Relaxed structures: SrPbHf2O6

In SrPbHf2O6, one O atom in 18 (site 4 of 4) was replaced by N or Se. All runs used one cell of 30 atoms, in which the atoms and the lattice relaxed.

SrPbHf2O6 (Amm2), relaxed in SG4 (VASP):
{"group": "Amm2", "cell": {"a": 4.123, "b": 8.164, "c": 8.145}, "sites": [["Hf", "4e", 0.5, 0.2484, 0.2448], ["O", "2b", 0.5, 0, 0.266], ["O", "2b", 0.5, 0, 0.6917], ["O", "4d", 0, 0.2338, 0.7285], ["O", "4e", 0.5, 0.2034, 0.9885], ["Pb", "2a", 0, 0, 0.5226], ["Sr", "2a", 0, 0, 0.0041]]}

N substituting for O (site 4 of 4) in SrPbHf2O6 (Amm2), 1 in 18, spin-polarized, relaxed in HSE06 (our DFT code):
30
Lattice="4.1432 4.1382 4.0993 4.1432 4.1382 -4.0993 -4.1435 8.2768 0" pbc="T T T"
O 1.924 8.278 -2.146
Hf 2.083 2.131 -2.008
Hf 2.078 6.236 -2.009
Hf 6.218 6.23 -2.024
Hf 2.068 10.323 -2.024
O 0.003 5.888 -1.939
O 0.01 10.564 -1.862
O 4.15 6.159 -1.79
O 4.136 10.394 -1.79
O 2.071 12.415 -1.613
O 2.141 4.182 -1.51
Pb 0 4.138 -0.27
Pb 0.04 12.439 -0.221
Pb 4.103 12.391 -0.221
Sr 0 8.309 -0.101
Sr 4.143 8.277 -0.015
O -2.025 6.588 0.081
O 1.993 6.607 0.11
O 6.247 6.571 0.099
O 6.293 9.947 0.11
O -2.118 9.965 0.081
O 2.039 9.982 0.099
O 2.219 4.136 1.953
N 2.071 12.415 2.005
Hf 2.065 6.179 2.09
Hf 2.06 10.284 2.091
O 4.14 6.527 2.161
O -0.011 10.128 2.238
O 2.002 8.233 2.589
Sr -0.001 12.383 3.999

N substituting for O (site 4 of 4) in SrPbHf2O6 (Amm2), 1 in 18, spin-polarized, relaxed in PBEsol (our DFT code):
30
Lattice="4.1303 4.1081 4.0674 4.1303 4.1081 -4.0674 -4.1329 8.2188 0" pbc="T T T"
O 1.837 8.216 -2.202
Hf 2.077 2.115 -1.998
Hf 2.076 6.184 -1.991
Hf 6.195 6.178 -2.009
Hf 2.064 10.256 -2.009
O 4.137 6.186 -1.765
O 4.122 10.248 -1.765
O 0.006 10.468 -1.845
O 2.063 12.327 -1.604
O 2.146 4.157 -1.456
Pb -0.001 4.109 -0.221
Sr -0.01 8.261 -0.123
Pb 0.05 12.347 -0.133
Pb 4.076 12.306 -0.133
Sr 4.129 8.217 0.016
O -2.004 6.57 0.071
O 1.967 6.605 0.105
O 6.232 6.568 0.085
O 6.292 9.829 0.105
O -2.131 9.866 0.071
O 2.027 9.866 0.085
O 2.292 4.11 1.866
N 2.063 12.327 1.931
Hf 2.052 6.142 2.076
O 4.128 6.489 2.122
O 4.131 9.945 2.122
Hf 2.051 10.211 2.069
O -0.01 10.077 2.222
O 1.982 8.169 2.612
Sr 0.006 12.284 3.944

N substituting for O (site 4 of 4) in SrPbHf2O6 (Amm2), 1 in 18, spin-polarized, relaxed in r2SCAN (our DFT code):
30
Lattice="4.145 4.1334 4.0933 4.145 4.1334 -4.0933 -4.1453 8.2671 0" pbc="T T T"
O 1.915 8.269 -2.16
Hf 2.083 2.123 -2.007
Hf 2.078 6.227 -2.007
Hf 6.222 6.219 -2.021
Hf 2.068 10.315 -2.021
O 0.002 5.888 -1.935
O 0.009 10.548 -1.865
O 4.151 6.16 -1.801
O 4.138 10.374 -1.801
O 2.072 12.4 -1.613
O 2.141 4.178 -1.503
Pb 0 4.134 -0.247
Pb 0.035 12.425 -0.197
Pb 4.109 12.376 -0.197
Sr -0.002 8.297 -0.088
Sr 4.145 8.267 -0.01
O -2.029 6.587 0.079
O 2.002 6.607 0.108
O 6.245 6.57 0.095
O -2.116 9.947 0.079
O 6.288 9.926 0.108
O 2.044 9.963 0.095
O 2.23 4.131 1.933
N 2.072 12.4 1.989
Hf 2.067 6.174 2.086
Hf 2.062 10.277 2.086
O 4.142 6.513 2.159
O -0.009 10.12 2.228
O 2.004 8.223 2.591
Sr 0.001 12.371 4.006

Se substituting for O (site 4 of 4) in SrPbHf2O6 (Amm2), 1 in 18, relaxed in HSE06 (our DFT code):
30
Lattice="4.0914 4.3751 4.1103 4.0914 4.3751 -4.1103 -4.1103 8.7691 0" pbc="T T T"
Sr 4.097 4.536 -3.872
O 1.9 8.703 -2.085
Hf 2.068 2.564 -1.98
Hf 2.012 6.652 -2.006
Hf 1.978 10.747 -1.998
O 0.019 11.325 -1.936
O 4.115 6.537 -1.776
O 4.055 10.976 -1.776
O 2.03 13.141 -1.788
O 2.174 4.547 -1.692
Pb 3.929 13.014 -0.308
Pb 0.131 13.268 -0.308
Pb -0.006 4.381 -0.238
Sr 4.085 8.757 -0.011
O 1.88 2.216 0.101
O -1.893 6.546 0.101
O 1.859 6.862 0.094
O 6.205 7.112 0.093
O 1.966 10.401 0.093
O 6.312 10.651 0.094
Sr -0.019 8.602 0.239
O 2.179 4.434 2.025
Se 2.03 13.141 2.045
Hf 2.101 2.391 2.112
Hf 2.066 6.486 2.104
O 4.077 7.051 2.056
O 4.093 10.462 2.056
Hf 2.011 10.574 2.13
O -0.051 10.582 2.174
O 1.905 8.591 2.418

Se substituting for O (site 4 of 4) in SrPbHf2O6 (Amm2), 1 in 18, relaxed in PBEsol (our DFT code):
30
Lattice="4.085 4.341 4.0817 4.085 4.341 -4.0817 -4.0993 8.6964 0" pbc="T T T"
Sr 4.12 4.479 -3.831
O 1.912 8.652 -2.141
Hf 2.05 2.551 -1.962
Hf 2.004 6.609 -2.004
Hf 1.98 10.7 -1.972
O 0.013 11.234 -1.929
O 2.031 13.035 -1.789
O 4.1 6.484 -1.746
O 4.06 10.889 -1.746
O 2.14 4.519 -1.628
Pb 4.198 4.471 -0.253
Pb 3.962 12.902 -0.253
Pb -0.005 4.346 -0.176
Sr 4.08 8.687 -0.024
O 1.851 2.152 0.098
O -1.86 6.54 0.098
O 1.83 6.855 0.084
O 6.206 7.095 0.086
O 1.954 10.278 0.086
O 6.331 10.518 0.084
Sr -0.045 8.553 0.251
O 2.163 4.381 1.941
O 4.068 6.969 1.992
O 4.093 10.404 1.992
Se 2.031 13.035 2.001
Hf 2.096 2.333 2.109
Hf 2.072 6.423 2.078
Hf 2.026 10.482 2.119
O -0.037 10.495 2.153
O 1.936 8.513 2.454

Se substituting for O (site 4 of 4) in SrPbHf2O6 (Amm2), 1 in 18, relaxed in r2SCAN (our DFT code):
30
Lattice="4.0955 4.3648 4.1079 4.0955 4.3648 -4.1079 -4.1119 8.746 0" pbc="T T T"
Sr 4.11 4.509 -3.87
O 1.901 8.69 -2.099
Hf 2.064 2.556 -1.978
Hf 2.012 6.641 -2.01
Hf 1.981 10.739 -1.993
O 0.017 11.293 -1.934
O 4.115 6.525 -1.776
O 4.065 10.945 -1.776
O 2.034 13.108 -1.795
O 2.164 4.537 -1.684
Pb 3.955 12.977 -0.289
Pb 0.113 13.239 -0.289
Pb -0.005 4.37 -0.214
Sr 4.09 8.735 -0.019
O 1.886 2.196 0.102
O -1.896 6.544 0.102
O 1.864 6.854 0.091
O 6.212 7.099 0.092
O 1.969 10.372 0.092
O 6.316 10.617 0.091
Sr -0.025 8.596 0.237
O 2.184 4.415 2.009
O 4.081 7.019 2.049
O 4.099 10.451 2.049
Se 2.034 13.108 2.028
Hf 2.103 2.366 2.115
Hf 2.073 6.464 2.098
Hf 2.02 10.55 2.13
O -0.044 10.558 2.174
O 1.921 8.568 2.424

Se substituting for O (site 4 of 4) in SrPbHf2O6 (Amm2), 1 in 18, relaxed in SG4 (VASP):
30
Lattice="4.0801 4.3284 4.0733 4.0801 4.3284 -4.0733 -4.0937 8.6706 0" pbc="T T T"
Sr 4.109 4.459 -3.842
O 1.906 8.635 -2.119
Hf 2.048 2.543 -1.951
Hf 2.002 6.594 -1.998
Hf 1.979 10.686 -1.962
O 0.01 11.192 -1.92
O 4.094 6.474 -1.769
O 4.057 10.849 -1.769
O 2.029 12.997 -1.789
O 2.125 4.511 -1.655
Pb -0.005 4.333 -0.156
Pb 4.179 4.462 -0.239
Pb 3.972 12.861 -0.239
Sr 4.076 8.661 -0.016
O 1.878 2.149 0.097
O -1.887 6.517 0.097
O 1.853 6.815 0.081
O 6.19 7.044 0.086
O 1.961 10.279 0.086
O 6.298 10.507 0.081
Sr -0.038 8.536 0.231
O 2.165 4.359 1.954
O 4.067 6.916 2.01
O 4.084 10.407 2.01
Se 2.029 12.997 1.981
Hf 2.092 2.309 2.112
Hf 2.069 6.4 2.076
Hf 2.023 10.451 2.122
O -0.032 10.473 2.154
O 1.946 8.483 2.418
